Li3BiTe4 (Cmmm)

Li3BiTe4 was built from Ag3BiTe4 (C2/m) by replacing Ag by Li.

r2SCAN: meta-GGA DFT (our DFT code), gave the structure
HSE06: hybrid DFT (our DFT code), relaxed for itself
PBEsol: plane-wave DFT (our DFT code), relaxed for itself

Computing times, on virtual CPUs of a shared AMD EPYC server
Method | k-points | One run
r2SCAN (our DFT code) | 6×6×9 | 1.8 min on 1 CPU
PBEsol (our DFT code) | 6×6×9 | 59 s on 1 CPU
r2SCAN+SOC (our DFT code) | 6×6×9 | 2.4 min on 4 CPUs
TM (VASP) | 6×6×9 | not given
HSE06 (our DFT code) | 5×5×7 | 52 s on 6 CPUs
HISS (our DFT code) | 5×5×7 | 56 s on 6 CPUs
One run is the wall time to compute the 8-atom cell from scratch, at fixed geometry with those k-points, plus any analysis of its bands, orbitals and charges, which differs between methods.

The cell's proportions changed by 49% as it relaxed. A machine-learned potential finds that this structure, once disturbed, distorts and gains at least 25 meV per atom. HSE06 tends to make a metal's bands too wide and its moments too large, so a GGA is often nearer to measurement. The density of states is a broadened average over interpolated bands, and can be 20% or more from the value at the Fermi level itself.

{"space_group": "Cmmm (No. 65)", "abc_angstrom": [6.895, 12.181, 5.085], "angles": [90, 90, 90], "sites": [["Li", "2a", 0, 0, 0], ["Li", "4f", 0.25, 0.25, 0.5], ["Te", "4h", 0.235, 0, 0.5], ["Te", "4i", 0, 0.2442, 0], ["Bi", "2b", 0, 0.5, 0]]}

Property | Method and value
Formation energy (eV/atom) | r2SCAN gives −0.604, HSE06 gives −0.590, PBEsol gives −0.538
Volume per atom (Å³) | r2SCAN gives 26.69, HSE06 gives 26.04, PBEsol gives 25.47
Bulk modulus (GPa) | PBEsol gives 40
Density of states at E_F (states/eV per atom) | r2SCAN gives 0.18, HSE06 gives 0.16, PBEsol gives 0.19
Highest phonon at Γ (cm⁻¹) | r2SCAN gives 257, HSE06 gives 265, PBEsol gives 266

It has no band gap in r2SCAN, and the states at the Fermi level are mainly Te p. It has none in HSE06 or HISS either.

At 0 K, r2SCAN finds no imaginary vibration at the zone centre, though the machine-learned potential PET-OMAD-S finds it unstable, with imaginary vibration in a supercell of 64 atoms (down to 45i cm⁻¹).